Relaxed structures: Ga7N2As3Sb2

Hydrostatic pressure was applied to Ga7N2As3Sb2. The atoms and the lattice relaxed at each pressure.

Ga7N2As3Sb2 (R3m), unstable to distortion according to a learned potential, relaxed in r2SCAN:
{"group": "R3m", "cell": {"a": 3.879, "c": 67.675}, "sites": [["As", "3a", 0, 0, 0.0371], ["As", "3a", 0, 0, 0.4685], ["As", "3a", 0, 0, 0.7529], ["Ga", "3a", 0, 0, 0.0015], ["Ga", "3a", 0, 0, 0.1485], ["Ga", "3a", 0, 0, 0.2771], ["Ga", "3a", 0, 0, 0.4327], ["Ga", "3a", 0, 0, 0.5754], ["Ga", "3a", 0, 0, 0.717], ["Ga", "3a", 0, 0, 0.8508], ["N", "3a", 0, 0, 0.1773], ["N", "3a", 0, 0, 0.6039], ["Sb", "3a", 0, 0, 0.317], ["Sb", "3a", 0, 0, 0.8904]]}

Ga7N2As3Sb2 (R3m), unstable to distortion according to a learned potential, relaxed in PBEsol:
{"group": "R3m", "cell": {"a": 3.858, "c": 67.868}, "sites": [["As", "3a", 0, 0, 0.0371], ["As", "3a", 0, 0, 0.4684], ["As", "3a", 0, 0, 0.7528], ["Ga", "3a", 0, 0, 0.0016], ["Ga", "3a", 0, 0, 0.1486], ["Ga", "3a", 0, 0, 0.2771], ["Ga", "3a", 0, 0, 0.4327], ["Ga", "3a", 0, 0, 0.5758], ["Ga", "3a", 0, 0, 0.717], ["Ga", "3a", 0, 0, 0.8504], ["N", "3a", 0, 0, 0.1774], ["N", "3a", 0, 0, 0.6042], ["Sb", "3a", 0, 0, 0.3168], ["Sb", "3a", 0, 0, 0.8901]]}

Ga7N2As3Sb2 (R3m), unstable to distortion according to a learned potential, relaxed in r2SCAN+rVV10:
{"group": "R3m", "cell": {"a": 3.861, "c": 67.493}, "sites": [["As", "3a", 0, 0, 0.2472], ["As", "3a", 0, 0, 0.5315], ["As", "3a", 0, 0, 0.9629], ["Ga", "3a", 0, 0, 0.1492], ["Ga", "3a", 0, 0, 0.283], ["Ga", "3a", 0, 0, 0.4246], ["Ga", "3a", 0, 0, 0.5673], ["Ga", "3a", 0, 0, 0.7229], ["Ga", "3a", 0, 0, 0.8514], ["Ga", "3a", 0, 0, 0.9985], ["N", "3a", 0, 0, 0.396], ["N", "3a", 0, 0, 0.8226], ["Sb", "3a", 0, 0, 0.1097], ["Sb", "3a", 0, 0, 0.6831]]}

Ga7N2As3Sb2 (R3m), at 0.5 GPa, relaxed in r2SCAN:
{"group": "R3m", "cell": {"a": 3.869, "c": 67.553}, "sites": [["As", "3a", 0, 0, 0.2472], ["As", "3a", 0, 0, 0.5315], ["As", "3a", 0, 0, 0.9629], ["Ga", "3a", 0, 0, 0.1492], ["Ga", "3a", 0, 0, 0.283], ["Ga", "3a", 0, 0, 0.4246], ["Ga", "3a", 0, 0, 0.5673], ["Ga", "3a", 0, 0, 0.7229], ["Ga", "3a", 0, 0, 0.8514], ["Ga", "3a", 0, 0, 0.9985], ["N", "3a", 0, 0, 0.396], ["N", "3a", 0, 0, 0.8227], ["Sb", "3a", 0, 0, 0.1096], ["Sb", "3a", 0, 0, 0.6831]]}

Ga7N2As3Sb2 (R3m), at 0.5 GPa, relaxed in PBEsol:
{"group": "R3m", "cell": {"a": 3.848, "c": 67.75}, "sites": [["As", "3a", 0, 0, 0.2472], ["As", "3a", 0, 0, 0.5316], ["As", "3a", 0, 0, 0.9629], ["Ga", "3a", 0, 0, 0.1496], ["Ga", "3a", 0, 0, 0.283], ["Ga", "3a", 0, 0, 0.4242], ["Ga", "3a", 0, 0, 0.5673], ["Ga", "3a", 0, 0, 0.723], ["Ga", "3a", 0, 0, 0.8513], ["Ga", "3a", 0, 0, 0.9984], ["N", "3a", 0, 0, 0.3958], ["N", "3a", 0, 0, 0.8226], ["Sb", "3a", 0, 0, 0.1099], ["Sb", "3a", 0, 0, 0.6832]]}

Ga7N2As3Sb2 (R3m), at 1 GPa, relaxed in r2SCAN:
{"group": "R3m", "cell": {"a": 3.86, "c": 67.434}, "sites": [["As", "3a", 0, 0, 0.0371], ["As", "3a", 0, 0, 0.4685], ["As", "3a", 0, 0, 0.7528], ["Ga", "3a", 0, 0, 0.0015], ["Ga", "3a", 0, 0, 0.1486], ["Ga", "3a", 0, 0, 0.2771], ["Ga", "3a", 0, 0, 0.4327], ["Ga", "3a", 0, 0, 0.5754], ["Ga", "3a", 0, 0, 0.7169], ["Ga", "3a", 0, 0, 0.8508], ["N", "3a", 0, 0, 0.1774], ["N", "3a", 0, 0, 0.604], ["Sb", "3a", 0, 0, 0.3169], ["Sb", "3a", 0, 0, 0.8903]]}

Ga7N2As3Sb2 (R3m), at 1 GPa, relaxed in PBEsol:
{"group": "R3m", "cell": {"a": 3.839, "c": 67.627}, "sites": [["As", "3a", 0, 0, 0.2472], ["As", "3a", 0, 0, 0.5316], ["As", "3a", 0, 0, 0.9629], ["Ga", "3a", 0, 0, 0.1496], ["Ga", "3a", 0, 0, 0.283], ["Ga", "3a", 0, 0, 0.4242], ["Ga", "3a", 0, 0, 0.5673], ["Ga", "3a", 0, 0, 0.723], ["Ga", "3a", 0, 0, 0.8513], ["Ga", "3a", 0, 0, 0.9984], ["N", "3a", 0, 0, 0.3958], ["N", "3a", 0, 0, 0.8225], ["Sb", "3a", 0, 0, 0.11], ["Sb", "3a", 0, 0, 0.6833]]}

Ga7N2As3Sb2 (R3m), at 2 GPa, relaxed in r2SCAN:
{"group": "R3m", "cell": {"a": 3.842, "c": 67.205}, "sites": [["As", "3a", 0, 0, 0.2472], ["As", "3a", 0, 0, 0.5315], ["As", "3a", 0, 0, 0.963], ["Ga", "3a", 0, 0, 0.1492], ["Ga", "3a", 0, 0, 0.2831], ["Ga", "3a", 0, 0, 0.4246], ["Ga", "3a", 0, 0, 0.5673], ["Ga", "3a", 0, 0, 0.7229], ["Ga", "3a", 0, 0, 0.8514], ["Ga", "3a", 0, 0, 0.9986], ["N", "3a", 0, 0, 0.3959], ["N", "3a", 0, 0, 0.8225], ["Sb", "3a", 0, 0, 0.1097], ["Sb", "3a", 0, 0, 0.6832]]}

Ga7N2As3Sb2 (R3m), at 2 GPa, relaxed in PBEsol:
{"group": "R3m", "cell": {"a": 3.82, "c": 67.395}, "sites": [["As", "3a", 0, 0, 0.037], ["As", "3a", 0, 0, 0.4684], ["As", "3a", 0, 0, 0.7528], ["Ga", "3a", 0, 0, 0.0015], ["Ga", "3a", 0, 0, 0.1487], ["Ga", "3a", 0, 0, 0.277], ["Ga", "3a", 0, 0, 0.4328], ["Ga", "3a", 0, 0, 0.5758], ["Ga", "3a", 0, 0, 0.717], ["Ga", "3a", 0, 0, 0.8504], ["N", "3a", 0, 0, 0.1776], ["N", "3a", 0, 0, 0.6043], ["Sb", "3a", 0, 0, 0.3166], ["Sb", "3a", 0, 0, 0.89]]}

Ga7N2As3Sb2 (R3m), at 2 GPa, relaxed in r2SCAN+rVV10:
{"group": "R3m", "cell": {"a": 3.825, "c": 67.058}, "sites": [["As", "3a", 0, 0, 0.2472], ["As", "3a", 0, 0, 0.5315], ["As", "3a", 0, 0, 0.963], ["Ga", "3a", 0, 0, 0.1492], ["Ga", "3a", 0, 0, 0.283], ["Ga", "3a", 0, 0, 0.4245], ["Ga", "3a", 0, 0, 0.5673], ["Ga", "3a", 0, 0, 0.723], ["Ga", "3a", 0, 0, 0.8514], ["Ga", "3a", 0, 0, 0.9985], ["N", "3a", 0, 0, 0.3959], ["N", "3a", 0, 0, 0.8225], ["Sb", "3a", 0, 0, 0.1098], ["Sb", "3a", 0, 0, 0.6833]]}
